Computed properties of IrBiS (Pca21)

IrBiS was derived from IrSbS (Pca21) by replacing Sb by Bi.

How was it computed?
r2SCAN: meta-GGA DFT (our DFT code), gave the structure
HSE06: hybrid DFT (our DFT code), at the r2SCAN geometry

Computing times, on virtual CPUs of a shared AMD EPYC server
Method | k-points | One run
r2SCAN (our DFT code) | 4×4×4 | 1.7 min on 1 CPU
mTASK (VASP) | 4×4×4 | not given
HSE06 (our DFT code) | 3×3×3 | 67 s on 2 CPUs
DD-r2SCANH (our DFT code) | 3×3×3 | 67 s on 2 CPUs
One run is the wall time to compute the 12-atom cell from scratch, at fixed geometry with those k-points, plus any analysis of its bands, orbitals and charges, which differs between methods. One run of DD-r2SCANH (our DFT code) leaves out the run for its permittivity.

Spin-orbit coupling is left out of the properties listed below, though the crystal holds Bi and Ir. The formation energy's elemental references include the S8 molecule. For the thermal conductivity, force constants were fitted to randomly displaced supercells, with k-meshes of their own, for the phonons' Boltzmann equation with three-phonon, four-phonon and isotope scattering. The crystal is perfect, ordered and at its 0 K volume, and conduction and scattering by electrons are left out. With r2SCAN or PBEsol, half of about 90 measured crystals came within a fifth and nine in ten within a factor of 2, not counting the softest and most anharmonic, for which no value is given. A learned potential lacks long-range dipole forces, and is typically 10 to 25% from DFT.

Where are the atoms?
The crystal is orthorhombic (Pca21). Its primitive cell in extended XYZ format, in Å:
12
Lattice="6.198 0 0 0 6.1778 0 0 0 6.2022" pbc="T T T"
S 0.74 0.752 5.427
S 5.458 5.425 2.325
S 2.359 0.752 2.325
S 3.839 5.425 5.427
Bi 0.77 3.916 3.846
Bi 5.427 2.262 0.745
Bi 2.328 3.916 0.745
Bi 3.869 2.262 3.846
Ir 0.117 1.372 3.108
Ir 6.081 4.805 0.007
Ir 2.982 1.372 0.007
Ir 3.216 4.805 3.108

What does the calculation predict?
Method | Band gap (eV) | Formation energy (eV/atom) | Volume per atom (Å³) | Mean lattice thermal conductivity at 300 K (W/(m K))
r2SCAN | 0.83 | −0.336 | 19.79 | 14.6
HSE06 | 1.27 | n/a | n/a | n/a

In r2SCAN the gap is indirect; the valence edge is mainly Bi p, S p and Ir d; the conduction edge is mainly S p, Ir d and Bi p.

What has been measured?
A sample of this composition has been made, with a cell that fits P213 (Chatterjee et al., 2022).

What is known of its stability?
At 0 K, r2SCAN finds no imaginary vibration at the zone centre.